Tetragonal K4PtNiH4 from first principles

The starting structure is that of Na4PtPdH4 (P4/mmm), with Na replaced by K and Pd replaced by Ni.

We optimised the atoms and lattice with plane-wave PBEsol in VASP, keeping the symmetry. We then ran the hybrid B3LYP (VASP) on the result. For comparison we relaxed it with the machine-learned potential MACE-MPA-0+D3(BJ).

Computing times, on virtual CPUs of a shared server
Method | k-points | One run
PBEsol (VASP) | 6×6×2 | 1.9 min on 1 CPU
B3LYP (VASP) | 4×4×1 | 4.2 min on 2 CPUs
MACE-MPA-0+D3(BJ) | n/a | under 1 s on 1 CPU
One run is the wall time to compute the 10-atom cell from scratch, at fixed geometry with those k-points, plus any analysis of its bands, orbitals and charges, which differs between methods.

The properties listed below are for a state with no moment on Ni. Spin-orbit coupling is left out of the properties listed below, though the crystal holds Pt.

The crystal is tetragonal (P4/mmm). Its primitive cell in POSCAR format:
K4PtNiH4
1.0
2.8457 0 2.8457
2.8457 0 -2.8457
0 11.977 0
H K Ni Pt
4 4 1 1
Direct
0.5 0.5 0.3609
0 0 0.8694
0 0 0.1306
0.5 0.5 0.6391
0.5 0.5 0.135
0 0 0.6339
0 0 0.3661
0.5 0.5 0.865
0 0 0
0.5 0.5 0.5

Band gap (eV): PBEsol gives 0.05, B3LYP gives 1.24
Formation energy (eV/atom): PBEsol gives −0.127, MACE-MPA-0+D3(BJ) gives −0.191
Volume per atom (Å³): PBEsol gives 19.40, MACE-MPA-0+D3(BJ) gives 19.61
Bulk modulus (GPa): PBEsol gives 19, MACE-MPA-0+D3(BJ) gives 17
Shear modulus (GPa): PBEsol gives 11, MACE-MPA-0+D3(BJ) gives 9
Highest TO phonon at Γ (cm⁻¹): PBEsol gives 1990, MACE-MPA-0+D3(BJ) gives 1963

The PBEsol gap is so narrow that the bands may be crossed or inverted. mBJ in the program VASP has no result, as it failed a test of convergence.

At 0 K, PBEsol finds no imaginary vibration at the zone centre.